Tetragonal MgLu4ZnGe4 from first principles

The starting structure is that of MgLu2Ge2 (P4/mbm), with half of the Mg replaced by Zn in one ordered arrangement.

How was it computed?
r2SCAN: meta-GGA DFT (VASP), gave the structure
PBEsol: plane-wave DFT (GPAW), relaxed for itself
MACE-MPA-0: machine-learned potential, relaxed for itself
LDA: plane-wave DFT (VASP), at the r2SCAN geometry

Computing times, on virtual CPUs of a shared server
Method | k-points | One run
r2SCAN (VASP) | 5×5×8 | not given
r2SCAN (GPAW) | 5×5×8 | 17 min on 8 CPUs
PBEsol (GPAW) | 5×5×8 | 2.9 min on 6 CPUs
LDA (VASP) | 5×5×8 | not given
LAK (VASP) | 5×5×8 | not given
MACE-MPA-0 | n/a | under 1 s on 1 CPU
One run is the wall time to compute the 10-atom cell from scratch, at fixed geometry with those k-points, plus any analysis of its bands, orbitals and charges, which differs between methods.

The density of states is a broadened average over interpolated bands, and can be 20% or more from the value at the Fermi level itself.

Where are the atoms?
Tetragonal, P4/m (No. 83), with a = 7.028 Å, c = 4.124 Å
Mg 1a (0, 0, 0)
Zn 1c (1/2, 1/2, 0)
Ge 4j (0.126, 0.376, 0)
Lu 4k (0.327, 0.183, 1/2)

What is known of its stability?
At 0 K, MACE-MPA-0 finds no imaginary vibration in a supercell of 20 atoms.

What does the calculation predict?
Property | r2SCAN | PBEsol | MACE-MPA-0 | LDA
Formation energy (eV/atom) | −0.757 | −0.718 | −0.696 | n/a
Volume per atom (Å³) | 20.37 | 19.85 | 20.80 | n/a
Bulk modulus (GPa) | n/a | n/a | 85 | n/a
Density of states within 0.4 eV of E_F (states/eV per atom) | 0.26 | 0.30 | n/a | 0.31

It has no band gap in r2SCAN, and the states at the Fermi level are mainly Lu d and Ge p.